Relaxed structures: Al5PAsSb3

In Al5PAsSb3 at 1 GPa, every Al atom was replaced by B, Ga or In. Each began in the structure of Al5PAsSb3, and the atoms and the lattice relaxed at 1 GPa within its symmetry.

Al5PAsSb3 (Imm2), at 1 GPa, relaxed in HSE06 (our DFT code):
{"group": "Imm2", "cell": {"a": 4.178, "b": 4.18, "c": 29.399}, "sites": [["Al", "2b", 0, 0.5, 0.1968], ["Al", "2b", 0, 0.5, 0.4123], ["Al", "2b", 0, 0.5, 0.589], ["Al", "2b", 0, 0.5, 0.8047], ["Al", "2b", 0, 0.5, 0.9973], ["As", "2a", 0, 0, 0.0429], ["P", "2a", 0, 0, 0.455], ["Sb", "2a", 0, 0, 0.2507], ["Sb", "2a", 0, 0, 0.6429], ["Sb", "2a", 0, 0, 0.8584]]}

Al5PAsSb3 (Imm2), at 1 GPa, relaxed in rev-vdW-DF2 (VASP):
{"group": "Imm2", "cell": {"a": 4.199, "b": 4.2, "c": 29.514}, "sites": [["Al", "2b", 0, 0.5, 0.1967], ["Al", "2b", 0, 0.5, 0.4127], ["Al", "2b", 0, 0.5, 0.5886], ["Al", "2b", 0, 0.5, 0.8049], ["Al", "2b", 0, 0.5, 0.9971], ["As", "2a", 0, 0, 0.0426], ["P", "2a", 0, 0, 0.4551], ["Sb", "2a", 0, 0, 0.2508], ["Sb", "2a", 0, 0, 0.6427], ["Sb", "2a", 0, 0, 0.8588]]}

Al5PAsSb3 (Imm2), at 1 GPa, relaxed in OFR2 (VASP):
{"group": "Imm2", "cell": {"a": 4.169, "b": 4.17, "c": 29.31}, "sites": [["Al", "2a", 0, 0, 0.1967], ["Al", "2a", 0, 0, 0.4125], ["Al", "2a", 0, 0, 0.5888], ["Al", "2a", 0, 0, 0.8047], ["Al", "2a", 0, 0, 0.9973], ["As", "2b", 0, 0.5, 0.0428], ["P", "2b", 0, 0.5, 0.4552], ["Sb", "2b", 0, 0.5, 0.2507], ["Sb", "2b", 0, 0.5, 0.6427], ["Sb", "2b", 0, 0.5, 0.8586]]}

Al5PAsSb3 (Imm2), at 1 GPa, relaxed in SCAN (VASP):
{"group": "Imm2", "cell": {"a": 4.177, "b": 4.178, "c": 29.398}, "sites": [["Al", "2a", 0, 0, 0.1966], ["Al", "2a", 0, 0, 0.4127], ["Al", "2a", 0, 0, 0.5886], ["Al", "2a", 0, 0, 0.8047], ["Al", "2a", 0, 0, 0.9974], ["As", "2b", 0, 0.5, 0.0428], ["P", "2b", 0, 0.5, 0.4553], ["Sb", "2b", 0, 0.5, 0.2506], ["Sb", "2b", 0, 0.5, 0.6427], ["Sb", "2b", 0, 0.5, 0.8586]]}

Al5PAsSb3 (Imm2), at 1 GPa, relaxed in HISS+SOC (our DFT code):
{"group": "Imm2", "cell": {"a": 4.16, "b": 4.161, "c": 29.355}, "sites": [["Al", "2a", 0, 0, 0.1968], ["Al", "2a", 0, 0, 0.4122], ["Al", "2a", 0, 0, 0.5891], ["Al", "2a", 0, 0, 0.8046], ["Al", "2a", 0, 0, 0.9974], ["As", "2b", 0, 0.5, 0.043], ["P", "2b", 0, 0.5, 0.4549], ["Sb", "2b", 0, 0.5, 0.2507], ["Sb", "2b", 0, 0.5, 0.643], ["Sb", "2b", 0, 0.5, 0.8583]]}

Al5PAsSb3 (Imm2), at 1 GPa, relaxed in PBEsol+D3 (SIESTA):
{"group": "Imm2", "cell": {"a": 4.173, "b": 4.175, "c": 29.238}, "sites": [["Al", "2b", 0, 0.5, 0.1966], ["Al", "2b", 0, 0.5, 0.4128], ["Al", "2b", 0, 0.5, 0.5886], ["Al", "2b", 0, 0.5, 0.8049], ["Al", "2b", 0, 0.5, 0.9971], ["As", "2a", 0, 0, 0.0425], ["P", "2a", 0, 0, 0.4552], ["Sb", "2a", 0, 0, 0.2508], ["Sb", "2a", 0, 0, 0.6426], ["Sb", "2a", 0, 0, 0.8589]]}

B5PAsSb3 (Imm2), at 1 GPa, relaxed in HSE06 (our DFT code):
{"group": "Imm2", "cell": {"a": 3.52, "b": 3.522, "c": 25.011}, "sites": [["As", "2a", 0, 0, 0.0437], ["B", "2b", 0, 0.5, 0.1972], ["B", "2b", 0, 0.5, 0.4121], ["B", "2b", 0, 0.5, 0.5897], ["B", "2b", 0, 0.5, 0.8042], ["B", "2b", 0, 0.5, 0.9969], ["P", "2a", 0, 0, 0.4542], ["Sb", "2a", 0, 0, 0.2507], ["Sb", "2a", 0, 0, 0.6438], ["Sb", "2a", 0, 0, 0.8575]]}

B5PAsSb3 (Imm2), at 1 GPa, relaxed in PBEsol (our DFT code):
{"group": "Imm2", "cell": {"a": 3.517, "b": 3.519, "c": 24.976}, "sites": [["As", "2a", 0, 0, 0.0435], ["B", "2b", 0, 0.5, 0.1971], ["B", "2b", 0, 0.5, 0.4127], ["B", "2b", 0, 0.5, 0.5893], ["B", "2b", 0, 0.5, 0.8044], ["B", "2b", 0, 0.5, 0.9967], ["P", "2a", 0, 0, 0.4543], ["Sb", "2a", 0, 0, 0.2507], ["Sb", "2a", 0, 0, 0.6436], ["Sb", "2a", 0, 0, 0.8578]]}

B5PAsSb3 (Imm2), at 1 GPa, relaxed in r2SCAN (our DFT code):
{"group": "Imm2", "cell": {"a": 3.533, "b": 3.536, "c": 25.104}, "sites": [["As", "2a", 0, 0, 0.0437], ["B", "2b", 0, 0.5, 0.1972], ["B", "2b", 0, 0.5, 0.4122], ["B", "2b", 0, 0.5, 0.5896], ["B", "2b", 0, 0.5, 0.8042], ["B", "2b", 0, 0.5, 0.9969], ["P", "2a", 0, 0, 0.4542], ["Sb", "2a", 0, 0, 0.2507], ["Sb", "2a", 0, 0, 0.6438], ["Sb", "2a", 0, 0, 0.8575]]}

B5PAsSb3 (Imm2), at 1 GPa, relaxed in OFR2 (VASP):
{"group": "Imm2", "cell": {"a": 3.536, "b": 3.539, "c": 25.123}, "sites": [["As", "2b", 0, 0.5, 0.0436], ["B", "2a", 0, 0, 0.1971], ["B", "2a", 0, 0, 0.4124], ["B", "2a", 0, 0, 0.5895], ["B", "2a", 0, 0, 0.8043], ["B", "2a", 0, 0, 0.9968], ["P", "2b", 0, 0.5, 0.4543], ["Sb", "2b", 0, 0.5, 0.2507], ["Sb", "2b", 0, 0.5, 0.6436], ["Sb", "2b", 0, 0.5, 0.8577]]}

B5PAsSb3 (Imm2), at 1 GPa, relaxed in HISS+SOC (our DFT code):
{"group": "Imm2", "cell": {"a": 3.506, "b": 3.507, "c": 24.922}, "sites": [["As", "2a", 0, 0, 0.0439], ["B", "2b", 0, 0.5, 0.1973], ["B", "2b", 0, 0.5, 0.4119], ["B", "2b", 0, 0.5, 0.5899], ["B", "2b", 0, 0.5, 0.8041], ["B", "2b", 0, 0.5, 0.997], ["P", "2a", 0, 0, 0.4541], ["Sb", "2a", 0, 0, 0.2506], ["Sb", "2a", 0, 0, 0.6439], ["Sb", "2a", 0, 0, 0.8573]]}

B5PAsSb3 (Imm2), at 1 GPa, relaxed in PBEsol+D3 (SIESTA):
{"group": "Imm2", "cell": {"a": 3.527, "b": 3.53, "c": 25.036}, "sites": [["As", "2b", 0, 0.5, 0.0433], ["B", "2a", 0, 0, 0.1971], ["B", "2a", 0, 0, 0.4127], ["B", "2a", 0, 0, 0.5894], ["B", "2a", 0, 0, 0.8045], ["B", "2a", 0, 0, 0.9965], ["P", "2b", 0, 0.5, 0.4543], ["Sb", "2b", 0, 0.5, 0.2508], ["Sb", "2b", 0, 0.5, 0.6435], ["Sb", "2b", 0, 0.5, 0.858]]}

Ga5PAsSb3 (Imm2), at 1 GPa, relaxed in HSE06 (our DFT code) (doubtful: two programs disagree under PBEsol):
{"group": "Imm2", "cell": {"a": 4.165, "b": 4.166, "c": 29.332}, "sites": [["As", "2a", 0, 0, 0.0437], ["Ga", "2b", 0, 0.5, 0.1972], ["Ga", "2b", 0, 0.5, 0.4111], ["Ga", "2b", 0, 0.5, 0.5901], ["Ga", "2b", 0, 0.5, 0.8042], ["Ga", "2b", 0, 0.5, 0.9974], ["P", "2a", 0, 0, 0.4544], ["Sb", "2a", 0, 0, 0.2507], ["Sb", "2a", 0, 0, 0.6437], ["Sb", "2a", 0, 0, 0.8575]]}

Ga5PAsSb3 (Imm2), at 1 GPa, relaxed in PBEsol (our DFT code) (doubtful: two programs disagree under PBEsol):
{"group": "Imm2", "cell": {"a": 4.149, "b": 4.15, "c": 29.14}, "sites": [["As", "2b", 0, 0.5, 0.0435], ["Ga", "2a", 0, 0, 0.1971], ["Ga", "2a", 0, 0, 0.4114], ["Ga", "2a", 0, 0, 0.5899], ["Ga", "2a", 0, 0, 0.8043], ["Ga", "2a", 0, 0, 0.9973], ["P", "2b", 0, 0.5, 0.4545], ["Sb", "2b", 0, 0.5, 0.2507], ["Sb", "2b", 0, 0.5, 0.6436], ["Sb", "2b", 0, 0.5, 0.8577]]}

Ga5PAsSb3 (Imm2), at 1 GPa, relaxed in r2SCAN (our DFT code) (doubtful: two programs disagree under PBEsol):
{"group": "Imm2", "cell": {"a": 4.16, "b": 4.16, "c": 29.273}, "sites": [["As", "2a", 0, 0, 0.0436], ["Ga", "2b", 0, 0.5, 0.1971], ["Ga", "2b", 0, 0.5, 0.4112], ["Ga", "2b", 0, 0.5, 0.59], ["Ga", "2b", 0, 0.5, 0.8042], ["Ga", "2b", 0, 0.5, 0.9975], ["P", "2a", 0, 0, 0.4545], ["Sb", "2a", 0, 0, 0.2507], ["Sb", "2a", 0, 0, 0.6436], ["Sb", "2a", 0, 0, 0.8576]]}

Ga5PAsSb3 (Imm2), at 1 GPa, relaxed in OFR2 (VASP):
{"group": "Imm2", "cell": {"a": 4.14, "b": 4.14, "c": 29.108}, "sites": [["As", "2b", 0, 0.5, 0.4563], ["Ga", "2a", 0, 0, 0.0025], ["Ga", "2a", 0, 0, 0.1958], ["Ga", "2a", 0, 0, 0.41], ["Ga", "2a", 0, 0, 0.5888], ["Ga", "2a", 0, 0, 0.803], ["P", "2b", 0, 0.5, 0.0455], ["Sb", "2b", 0, 0.5, 0.2494], ["Sb", "2b", 0, 0.5, 0.6424], ["Sb", "2b", 0, 0.5, 0.8564]]}

Ga5PAsSb3 (Imm2), at 1 GPa, relaxed in HISS+SOC (our DFT code):
{"group": "Imm2", "cell": {"a": 4.132, "b": 4.132, "c": 29.21}, "sites": [["As", "2b", 0, 0.5, 0.0438], ["Ga", "2a", 0, 0, 0.1972], ["Ga", "2a", 0, 0, 0.411], ["Ga", "2a", 0, 0, 0.5902], ["Ga", "2a", 0, 0, 0.8041], ["Ga", "2a", 0, 0, 0.9975], ["P", "2b", 0, 0.5, 0.4543], ["Sb", "2b", 0, 0.5, 0.2506], ["Sb", "2b", 0, 0.5, 0.6438], ["Sb", "2b", 0, 0.5, 0.8574]]}

Ga5PAsSb3 (Imm2), at 1 GPa, relaxed in PBEsol+D3 (SIESTA):
{"group": "Imm2", "cell": {"a": 4.151, "b": 4.152, "c": 29.139}, "sites": [["As", "2a", 0, 0, 0.0433], ["Ga", "2b", 0, 0.5, 0.197], ["Ga", "2b", 0, 0.5, 0.4116], ["Ga", "2b", 0, 0.5, 0.5898], ["Ga", "2b", 0, 0.5, 0.8044], ["Ga", "2b", 0, 0.5, 0.9972], ["P", "2a", 0, 0, 0.4545], ["Sb", "2a", 0, 0, 0.2507], ["Sb", "2a", 0, 0, 0.6434], ["Sb", "2a", 0, 0, 0.8579]]}

In5PAsSb3 (Imm2), at 1 GPa, relaxed in HSE06 (our DFT code):
{"group": "Imm2", "cell": {"a": 4.454, "b": 4.455, "c": 31.332}, "sites": [["As", "2b", 0, 0.5, 0.0438], ["In", "2a", 0, 0, 0.1972], ["In", "2a", 0, 0, 0.4109], ["In", "2a", 0, 0, 0.5903], ["In", "2a", 0, 0, 0.8042], ["In", "2a", 0, 0, 0.9975], ["P", "2b", 0, 0.5, 0.4543], ["Sb", "2b", 0, 0.5, 0.2507], ["Sb", "2b", 0, 0.5, 0.6438], ["Sb", "2b", 0, 0.5, 0.8575]]}

In5PAsSb3 (Imm2), at 1 GPa, relaxed in PBEsol (our DFT code):
{"group": "Imm2", "cell": {"a": 4.44, "b": 4.44, "c": 31.146}, "sites": [["As", "2b", 0, 0.5, 0.0436], ["In", "2a", 0, 0, 0.1971], ["In", "2a", 0, 0, 0.4112], ["In", "2a", 0, 0, 0.59], ["In", "2a", 0, 0, 0.8043], ["In", "2a", 0, 0, 0.9974], ["P", "2b", 0, 0.5, 0.4544], ["Sb", "2b", 0, 0.5, 0.2507], ["Sb", "2b", 0, 0.5, 0.6436], ["Sb", "2b", 0, 0.5, 0.8577]]}

In5PAsSb3 (Imm2), at 1 GPa, relaxed in r2SCAN (our DFT code):
{"group": "Imm2", "cell": {"a": 4.461, "b": 4.462, "c": 31.332}, "sites": [["As", "2b", 0, 0.5, 0.0436], ["In", "2a", 0, 0, 0.1971], ["In", "2a", 0, 0, 0.4111], ["In", "2a", 0, 0, 0.5901], ["In", "2a", 0, 0, 0.8043], ["In", "2a", 0, 0, 0.9975], ["P", "2b", 0, 0.5, 0.4545], ["Sb", "2b", 0, 0.5, 0.2507], ["Sb", "2b", 0, 0.5, 0.6436], ["Sb", "2b", 0, 0.5, 0.8576]]}

In5PAsSb3 (Imm2), at 1 GPa, relaxed in rev-vdW-DF2 (VASP):
{"group": "Imm2", "cell": {"a": 4.483, "b": 4.483, "c": 31.451}, "sites": [["As", "2a", 0, 0, 0.4565], ["In", "2b", 0, 0.5, 0.0027], ["In", "2b", 0, 0.5, 0.1957], ["In", "2b", 0, 0.5, 0.4099], ["In", "2b", 0, 0.5, 0.5888], ["In", "2b", 0, 0.5, 0.8029], ["P", "2a", 0, 0, 0.0456], ["Sb", "2a", 0, 0, 0.2493], ["Sb", "2a", 0, 0, 0.6423], ["Sb", "2a", 0, 0, 0.8563]]}

In5PAsSb3 (Imm2), at 1 GPa, relaxed in OFR2 (VASP):
{"group": "Imm2", "cell": {"a": 4.433, "b": 4.433, "c": 31.117}, "sites": [["As", "2b", 0, 0.5, 0.0437], ["In", "2a", 0, 0, 0.1971], ["In", "2a", 0, 0, 0.411], ["In", "2a", 0, 0, 0.5902], ["In", "2a", 0, 0, 0.8042], ["In", "2a", 0, 0, 0.9976], ["P", "2b", 0, 0.5, 0.4544], ["Sb", "2b", 0, 0.5, 0.2506], ["Sb", "2b", 0, 0.5, 0.6437], ["Sb", "2b", 0, 0.5, 0.8575]]}

In5PAsSb3 (Imm2), at 1 GPa, relaxed in SCAN (VASP):
{"group": "Imm2", "cell": {"a": 4.441, "b": 4.451, "c": 31.189}, "sites": [["As", "2a", 0, 0, 0.0436], ["In", "2b", 0, 0.5, 0.1975], ["In", "2b", 0, 0.5, 0.4106], ["In", "2b", 0, 0.5, 0.5905], ["In", "2b", 0, 0.5, 0.8045], ["In", "2b", 0, 0.5, 0.9973], ["P", "2a", 0, 0, 0.454], ["Sb", "2a", 0, 0, 0.2508], ["Sb", "2a", 0, 0, 0.6439], ["Sb", "2a", 0, 0, 0.8573]]}

In5PAsSb3 (Imm2), at 1 GPa, relaxed in HISS+SOC (our DFT code):
{"group": "Imm2", "cell": {"a": 4.419, "b": 4.419, "c": 31.216}, "sites": [["As", "2b", 0, 0.5, 0.4561], ["In", "2a", 0, 0, 0.0025], ["In", "2a", 0, 0, 0.1959], ["In", "2a", 0, 0, 0.4096], ["In", "2a", 0, 0, 0.5892], ["In", "2a", 0, 0, 0.8028], ["P", "2b", 0, 0.5, 0.0457], ["Sb", "2b", 0, 0.5, 0.2493], ["Sb", "2b", 0, 0.5, 0.6426], ["Sb", "2b", 0, 0.5, 0.8562]]}

In5PAsSb3 (Imm2), at 1 GPa, relaxed in PBEsol+D3 (SIESTA):
{"group": "Imm2", "cell": {"a": 4.436, "b": 4.438, "c": 30.994}, "sites": [["As", "2b", 0, 0.5, 0.0435], ["In", "2a", 0, 0, 0.1971], ["In", "2a", 0, 0, 0.4113], ["In", "2a", 0, 0, 0.59], ["In", "2a", 0, 0, 0.8044], ["In", "2a", 0, 0, 0.9973], ["P", "2b", 0, 0.5, 0.4544], ["Sb", "2b", 0, 0.5, 0.2507], ["Sb", "2b", 0, 0.5, 0.6435], ["Sb", "2b", 0, 0.5, 0.8578]]}
